Relaxed structures: CuAlO2

In strained CuAlO2, one Al atom in 7 was replaced by Mg, Zn or Ge. All runs used one cell of 28 atoms, in which the atoms and the lattice normal to the strained plane relaxed.

Mg substituting for Al in CuAlO2 (R-3m), under +0.8% of biaxial strain in the (0001) plane, 1 in 7, spin-polarized, relaxed in PBEsol (VASP):
{"group": "R-3", "cell": {"a": 7.603, "c": 16.86}, "sites": [["Al", "18f", 0.0472, 0.2384, 0.1667], ["Cu", "3a", 0, 0, 0], ["Cu", "18f", 0.049, 0.2444, 0.6667], ["Mg", "3b", 0, 0, 0.5], ["O", "6c", 0, 0, 0.1099], ["O", "18f", 0.046, 0.2367, 0.7757], ["O", "18f", 0.0512, 0.2544, 0.5588]]}

Zn substituting for Al in CuAlO2 (R-3m), under +0.8% of biaxial strain in the (0001) plane, 1 in 7, spin-polarized, relaxed in PBEsol (VASP):
{"group": "R-3", "cell": {"a": 7.603, "c": 16.906}, "sites": [["Al", "18f", 0.0469, 0.238, 0.1667], ["Cu", "3a", 0, 0, 0], ["Cu", "18f", 0.0493, 0.2468, 0.6673], ["O", "6c", 0, 0, 0.1099], ["O", "18f", 0.0453, 0.2366, 0.7759], ["O", "18f", 0.0518, 0.2575, 0.5596], ["Zn", "3b", 0, 0, 0.5]]}

Ge substituting for Al in CuAlO2 (R-3m), under +0.8% of biaxial strain in the (0001) plane, 1 in 7, relaxed in PBEsol (VASP):
{"group": "R-3", "cell": {"a": 7.603, "c": 17.156}, "sites": [["Al", "18f", 0.0446, 0.2345, 0.1666], ["Cu", "3a", 0, 0, 0], ["Cu", "18f", 0.05, 0.2461, 0.6679], ["Ge", "3b", 0, 0, 0.5], ["O", "6c", 0, 0, 0.1102], ["O", "18f", 0.0457, 0.2377, 0.7776], ["O", "18f", 0.0483, 0.2407, 0.5576]]}
